Relaxed structures: Mg4PdAg

In Mg4PdAg, every Pd atom was replaced by Cu or Rh. Each began in the structure of Mg4PdAg, and the atoms and the lattice relaxed within its symmetry.

Mg4PdAg (P4/mmm), relaxed in PBEsol (our DFT code) (doubtful: the k-mesh, or the interpolation on it, may be too coarse):
{"group": "P4/mmm", "cell": {"a": 3.236, "c": 10.557}, "sites": [["Ag", "1d", 0.5, 0.5, 0.5], ["Mg", "2g", 0, 0, 0.3435], ["Mg", "2h", 0.5, 0.5, 0.1403], ["Pd", "1a", 0, 0, 0]]}

Mg4PdAg (P4/mmm), relaxed in LDA (VASP) (doubtful: the k-mesh, or the interpolation on it, may be too coarse):
{"group": "P4/mmm", "cell": {"a": 3.2, "c": 10.392}, "sites": [["Ag", "1d", 0.5, 0.5, 0.5], ["Mg", "2g", 0, 0, 0.344], ["Mg", "2h", 0.5, 0.5, 0.1406], ["Pd", "1a", 0, 0, 0]]}

Mg4PdAg (P4/mmm), relaxed in N12 (VASP) (doubtful: the k-mesh, or the interpolation on it, may be too coarse):
{"group": "P4/mmm", "cell": {"a": 3.22, "c": 10.567}, "sites": [["Ag", "1d", 0.5, 0.5, 0.5], ["Mg", "2g", 0, 0, 0.3384], ["Mg", "2h", 0.5, 0.5, 0.1424], ["Pd", "1a", 0, 0, 0]]}

Mg4PdAg (P4/mmm), relaxed in r2SCAN+SOC (VASP) (doubtful: the k-mesh, or the interpolation on it, may be too coarse):
{"group": "P4/mmm", "cell": {"a": 3.247, "c": 10.55}, "sites": [["Ag", "1d", 0.5, 0.5, 0.5], ["Mg", "2g", 0, 0, 0.3427], ["Mg", "2h", 0.5, 0.5, 0.1404], ["Pd", "1a", 0, 0, 0]]}

Mg4PdAg (P4/mmm), relaxed in HSE06 (our DFT code) (doubtful: the k-mesh, or the interpolation on it, may be too coarse):
{"group": "P4/mmm", "cell": {"a": 3.309, "c": 10.33}, "sites": [["Ag", "1d", 0.5, 0.5, 0.5], ["Mg", "2g", 0, 0, 0.3416], ["Mg", "2h", 0.5, 0.5, 0.1403], ["Pd", "1a", 0, 0, 0]]}

Mg4PdAg (P4/mmm), relaxed in AM05 (SIESTA) (doubtful: the k-mesh, or the interpolation on it, may be too coarse):
{"group": "P4/mmm", "cell": {"a": 3.249, "c": 10.53}, "sites": [["Ag", "1d", 0.5, 0.5, 0.5], ["Mg", "2g", 0, 0, 0.3415], ["Mg", "2h", 0.5, 0.5, 0.1418], ["Pd", "1a", 0, 0, 0]]}

Mg4CuAg (P4/mmm), relaxed in r2SCAN (our DFT code):
{"group": "P4/mmm", "cell": {"a": 3.257, "c": 10.408}, "sites": [["Ag", "1d", 0.5, 0.5, 0.5], ["Cu", "1a", 0, 0, 0], ["Mg", "2g", 0, 0, 0.3431], ["Mg", "2h", 0.5, 0.5, 0.141]]}

Mg4CuAg (P4/mmm), relaxed in PBEsol (our DFT code):
{"group": "P4/mmm", "cell": {"a": 3.243, "c": 10.381}, "sites": [["Ag", "1d", 0.5, 0.5, 0.5], ["Cu", "1a", 0, 0, 0], ["Mg", "2g", 0, 0, 0.3437], ["Mg", "2h", 0.5, 0.5, 0.141]]}

Mg4CuAg (P4/mmm), relaxed in LDA (VASP):
{"group": "P4/mmm", "cell": {"a": 3.202, "c": 10.242}, "sites": [["Ag", "1d", 0.5, 0.5, 0.5], ["Cu", "1a", 0, 0, 0], ["Mg", "2g", 0, 0, 0.3441], ["Mg", "2h", 0.5, 0.5, 0.1408]]}

Mg4CuAg (P4/mmm), relaxed in N12 (VASP):
{"group": "P4/mmm", "cell": {"a": 3.242, "c": 10.335}, "sites": [["Ag", "1d", 0.5, 0.5, 0.5], ["Cu", "1a", 0, 0, 0], ["Mg", "2g", 0, 0, 0.3386], ["Mg", "2h", 0.5, 0.5, 0.1446]]}

Mg4CuAg (P4/mmm), relaxed in HSE06 (our DFT code) (doubtful: differences from other cells or methods may come from unequal k-meshes, smearings or other settings):
{"group": "P4/mmm", "cell": {"a": 3.308, "c": 10.324}, "sites": [["Ag", "1d", 0.5, 0.5, 0.5], ["Cu", "1a", 0, 0, 0], ["Mg", "2g", 0, 0, 0.3427], ["Mg", "2h", 0.5, 0.5, 0.1422]]}

Mg4RhAg (P4/mmm), relaxed in LDA (VASP) (doubtful: the k-mesh, or the interpolation on it, may be too coarse):
{"group": "P4/mmm", "cell": {"a": 3.216, "c": 9.938}, "sites": [["Ag", "1d", 0.5, 0.5, 0.5], ["Mg", "2g", 0, 0, 0.3394], ["Mg", "2h", 0.5, 0.5, 0.1381], ["Rh", "1a", 0, 0, 0]]}

Mg4RhAg (P4/mmm), relaxed in N12 (VASP) (doubtful: the k-mesh, or the interpolation on it, may be too coarse):
{"group": "P4/mmm", "cell": {"a": 3.241, "c": 10.108}, "sites": [["Ag", "1d", 0.5, 0.5, 0.5], ["Mg", "2g", 0, 0, 0.3354], ["Mg", "2h", 0.5, 0.5, 0.1387], ["Rh", "1a", 0, 0, 0]]}

Mg4RhAg (P4/mmm), relaxed in r2SCAN+SOC (VASP) (doubtful: the k-mesh, or the interpolation on it, may be too coarse):
{"group": "P4/mmm", "cell": {"a": 3.261, "c": 10.092}, "sites": [["Ag", "1d", 0.5, 0.5, 0.5], ["Mg", "2g", 0, 0, 0.3382], ["Mg", "2h", 0.5, 0.5, 0.1376], ["Rh", "1a", 0, 0, 0]]}

Mg4RhAg (P4/mmm), relaxed in AM05 (SIESTA) (doubtful: the k-mesh, or the interpolation on it, may be too coarse):
{"group": "P4/mmm", "cell": {"a": 3.268, "c": 10.06}, "sites": [["Ag", "1d", 0.5, 0.5, 0.5], ["Mg", "2g", 0, 0, 0.3372], ["Mg", "2h", 0.5, 0.5, 0.1392], ["Rh", "1a", 0, 0, 0]]}
